Relaxed structures: HfZr2TaSe8

In HfZr2TaSe8, every Ta atom was replaced by V, Nb or Re. Each began in the structure of HfZr2TaSe8, and the atoms and the lattice relaxed within its symmetry.

HfZr2TaSe8 (P2/m), relaxed in rev-vdW-DF2 (VASP):
{"group": "P2/m", "cell": {"a": 6.376, "b": 3.674, "c": 12.336, "beta": 90.08}, "sites": [["Hf", "1e", 0.5, 0.5, 0], ["Se", "2m", 0.3235, 0, 0.6311], ["Se", "2m", 0.3359, 0, 0.1313], ["Se", "2n", 0.157, 0.5, 0.3704], ["Se", "2n", 0.1692, 0.5, 0.8683], ["Ta", "1c", 0, 0, 0.5], ["Zr", "1a", 0, 0, 0], ["Zr", "1h", 0.5, 0.5, 0.5]]}
